Relaxed structures: Nb2VN3

In Nb2VN3 at 3 GPa, every V atom was replaced by Cr or Hf. Each began in the structure of Nb2VN3, and the atoms and the lattice relaxed at 3 GPa within its symmetry.

Nb2VN3 (Immm), at 3 GPa, spin-polarized, relaxed in r2SCAN (VASP) (doubtful):
{"group": "Immm", "cell": {"a": 3.09, "b": 4.326, "c": 9.13}, "sites": [["N", "2a", 0, 0, 0], ["N", "4i", 0, 0, 0.3428], ["Nb", "4j", 0, 0.5, 0.3307], ["V", "2d", 0, 0.5, 0]]}

Nb2CrN3 (Immm), at 3 GPa, spin-polarized, relaxed in PBEsol (VASP):
{"group": "Immm", "cell": {"a": 3.034, "b": 4.275, "c": 9.067}, "sites": [["Cr", "2d", 0, 0.5, 0], ["N", "2a", 0, 0, 0], ["N", "4i", 0, 0, 0.3491], ["Nb", "4j", 0, 0.5, 0.3278]]}

Nb2HfN3 (Immm), at 3 GPa, relaxed in PBEsol (VASP):
{"group": "Immm", "cell": {"a": 3.092, "b": 4.38, "c": 9.508}, "sites": [["Hf", "2d", 0, 0.5, 0], ["N", "2a", 0, 0, 0], ["N", "4i", 0, 0, 0.3417], ["Nb", "4j", 0, 0.5, 0.3211]]}

Nb2HfN3 (Immm), at 3 GPa, relaxed in r2SCAN (VASP):
{"group": "Immm", "cell": {"a": 3.109, "b": 4.39, "c": 9.64}, "sites": [["Hf", "2d", 0, 0.5, 0], ["N", "2a", 0, 0, 0], ["N", "4i", 0, 0, 0.3447], ["Nb", "4j", 0, 0.5, 0.3188]]}
